Relaxed structures: CaF2

In CaF2, every F atom was replaced by H or Cl. Each began in the structure of CaF2, and the atoms and the lattice relaxed within its symmetry.

CaF2 (Fm-3m), relaxed in PBEsol (Quantum ESPRESSO):
{"group": "Fm-3m", "cell": {"a": 5.412}, "sites": [["Ca", "4a", 0, 0, 0], ["F", "8c", 0.25, 0.25, 0.25]]}

CaH2 (Fm-3m), relaxed in PBEsol (Quantum ESPRESSO):
{"group": "Fm-3m", "cell": {"a": 5.363}, "sites": [["Ca", "4a", 0, 0, 0], ["H", "8c", 0.25, 0.25, 0.25]]}
